YNi4InAl2 (R-3m)

YNi4InAl2 was derived from YNi4GaAl2 (R-3m) by replacing Ga by In.

We optimised the atoms and lattice with plane-wave r2SCAN in our DFT code, keeping the symmetry. For comparison we relaxed it with PBEsol (our DFT code), the machine-learned potential MACE-MPA-0 and vdW-DF2 (VASP).

Computing times, on virtual CPUs of a shared AMD EPYC server
Method | k-points | One run
r2SCAN (our DFT code) | 11×11×11 | 1.9 min on 1 CPU
PBEsol (our DFT code) | 11×11×11 | 70 s on 1 CPU
vdW-DF2 (VASP) | 11×11×11 | not given
r2SCAN (our DFT code, second run) | 11×11×11 | 74 s on 1 CPU
MACE-MPA-0 | n/a | under 1 s on 1 CPU
One run is the wall time to compute the 8-atom cell from scratch, at fixed geometry with those k-points, plus any analysis of its bands, orbitals and charges, which differs between methods.

The properties listed below are for a state with no moment on Ni. vdW-DF2 is the second nonlocal van der Waals functional, made for molecules. The density of states is a broadened average over interpolated bands, and can be 20% or more from the value at the Fermi level itself.

Trigonal, R-3m (No. 166, hexagonal axes), with a = 4.082 Å, c = 25.937 Å
Al 6c (0, 0, 0.2472)
Ni 6c (0, 0, 0.1118), 6c (0, 0, 0.4029)
In 3b (0, 0, 1/2)
Y 3a (0, 0, 0)

Property | Method and value
Formation energy (eV/atom) | r2SCAN gives −0.395, PBEsol gives −0.405, MACE-MPA-0 gives −0.401, vdW-DF2 gives −0.439
Volume per atom (Å³) | r2SCAN gives 15.60, PBEsol gives 15.28, MACE-MPA-0 gives 15.93, vdW-DF2 gives 17.31
Bulk modulus (GPa) | r2SCAN gives 88, PBEsol gives 95, MACE-MPA-0 gives 83
Density of states at E_F (states/eV per atom) | r2SCAN gives 0.57, PBEsol gives 0.60, vdW-DF2 gives 0.59
Shear modulus (GPa) | r2SCAN gives 43, PBEsol gives 44, MACE-MPA-0 gives 37
Debye temperature from elasticity (K) | r2SCAN gives 340, PBEsol gives 344, MACE-MPA-0 gives 316
Highest phonon at Γ (cm⁻¹) | PBEsol gives 360, MACE-MPA-0 gives 321

It has no band gap in r2SCAN.

At 0 K, PBEsol finds no imaginary vibration at the zone centre.